Relaxed structures: CdO

The amount of Y in CdO was varied, by putting it in place of one Cd atom in cells of 32, 16 and 8 atoms. In each cell the atoms and the lattice relaxed.

Y substituting for Cd in CdO (F-43m), 6.25% Y, relaxed in PBEsol (Quantum ESPRESSO):
{"group": "I-43m", "cell": {"a": 10.156}, "sites": [["Cd", "6b", 0, 0, 0.5], ["Cd", "24g", 0.0016, 0.2525, 0.2525], ["O", "8c", 0.1218, 0.1218, 0.1218], ["O", "24g", 0.1241, 0.1241, 0.6272], ["Y", "2a", 0, 0, 0]]}

Y substituting for Cd in CdO (F-43m), 12.5% Y, relaxed in PBEsol (Quantum ESPRESSO):
{"group": "F-43m", "cell": {"a": 10.183}, "sites": [["Cd", "4b", 0, 0, 0.5], ["Cd", "24g", 0.0018, 0.25, 0.75], ["O", "16e", 0.1218, 0.1218, 0.1218], ["O", "16e", 0.125, 0.125, 0.625], ["Y", "4a", 0, 0, 0]]}

Y substituting for Cd in CdO (F-43m), 25% Y, relaxed in PBEsol (Quantum ESPRESSO):
{"group": "P-43m", "cell": {"a": 5.122}, "sites": [["Cd", "3c", 0, 0.5, 0.5], ["O", "4e", 0.2422, 0.2422, 0.2422], ["Y", "1a", 0, 0, 0]]}
